Relaxed structures: La2FeAlO6

Biaxial strain was applied to La2FeAlO6 in the (001) plane. Positive strain is tensile. Indices refer to the conventional cell of the ordered crystal (C2/m). The atoms and the rest of the lattice relaxed, so that the only stress is the imposed one.

La2FeAlO6 (C2/m), +1% biaxial strain in the (001) plane, spin-polarized, relaxed in r2SCAN (VASP):
{"group": "C2/m", "cell": {"a": 9.426, "b": 5.502, "c": 5.49, "beta": 124.86}, "sites": [["Al", "2c", 0, 0, 0.5], ["Fe", "2b", 0, 0.5, 0], ["La", "4i", 0.2493, 0, 0.2442], ["O", "4i", 0.2431, 0, 0.6754], ["O", "8j", 0.0358, 0.2434, 0.7788]]}

La2FeAlO6 (C2/m), +1% biaxial strain in the (001) plane, spin-polarized, relaxed in PBEsol (VASP):
{"group": "C2/m", "cell": {"a": 9.392, "b": 5.477, "c": 5.477, "beta": 124.94}, "sites": [["Al", "2c", 0, 0, 0.5], ["Fe", "2b", 0, 0.5, 0], ["La", "4i", 0.2492, 0, 0.2429], ["O", "4i", 0.2433, 0, 0.671], ["O", "8j", 0.0388, 0.2436, 0.7818]]}

La2FeAlO6 (C2/m), +2% biaxial strain in the (001) plane, spin-polarized, relaxed in r2SCAN (VASP):
{"group": "C2/m", "cell": {"a": 9.386, "b": 5.556, "c": 5.486, "beta": 124.14}, "sites": [["Al", "2c", 0, 0, 0.5], ["Fe", "2b", 0, 0.5, 0], ["La", "4i", 0.2481, 0, 0.2422], ["O", "4i", 0.243, 0, 0.6742], ["O", "8j", 0.0362, 0.2428, 0.7798]]}

La2FeAlO6 (C2/m), +2% biaxial strain in the (001) plane, spin-polarized, relaxed in PBEsol (VASP):
{"group": "C2/m", "cell": {"a": 9.348, "b": 5.531, "c": 5.472, "beta": 124.19}, "sites": [["Al", "2c", 0, 0, 0.5], ["Fe", "2b", 0, 0.5, 0], ["La", "4i", 0.248, 0, 0.2405], ["O", "4i", 0.2434, 0, 0.67], ["O", "8j", 0.0393, 0.2429, 0.7829]]}

La2FeAlO6 (C2/m), +3% biaxial strain in the (001) plane, spin-polarized, relaxed in r2SCAN (VASP):
{"group": "C2/m", "cell": {"a": 9.35, "b": 5.611, "c": 5.485, "beta": 123.43}, "sites": [["Al", "2c", 0, 0, 0.5], ["Fe", "2b", 0, 0.5, 0], ["La", "4i", 0.2469, 0, 0.2401], ["O", "4i", 0.243, 0, 0.6726], ["O", "8j", 0.0369, 0.2423, 0.781]]}

La2FeAlO6 (C2/m), +3% biaxial strain in the (001) plane, spin-polarized, relaxed in PBEsol (VASP):
{"group": "C2/m", "cell": {"a": 9.307, "b": 5.586, "c": 5.468, "beta": 123.46}, "sites": [["Al", "2c", 0, 0, 0.5], ["Fe", "2b", 0, 0.5, 0], ["La", "4i", 0.2467, 0, 0.2382], ["O", "4i", 0.2434, 0, 0.6686], ["O", "8j", 0.0398, 0.2423, 0.784]]}

La2FeAlO6 (C2/m), +3% biaxial strain in the (001) plane, other dimensions held, spin-polarized, relaxed in r2SCAN (VASP):
{"group": "C2/m", "cell": {"a": 9.5, "b": 5.611, "c": 5.551, "beta": 124.27}, "sites": [["Al", "2c", 0, 0, 0.5], ["Fe", "2b", 0, 0.5, 0], ["La", "4i", 0.2482, 0, 0.2412], ["O", "4i", 0.2427, 0, 0.6701], ["O", "8j", 0.0386, 0.243, 0.7821]]}

La2FeAlO6 (C2/m), +3% biaxial strain in the (001) plane, other dimensions held, spin-polarized, relaxed in PBEsol (VASP):
{"group": "C2/m", "cell": {"a": 9.471, "b": 5.586, "c": 5.541, "beta": 124.38}, "sites": [["Al", "2c", 0, 0, 0.5], ["Fe", "2b", 0, 0.5, 0], ["La", "4i", 0.2482, 0, 0.2395], ["O", "4i", 0.2431, 0, 0.6659], ["O", "8j", 0.0417, 0.2432, 0.7852]]}
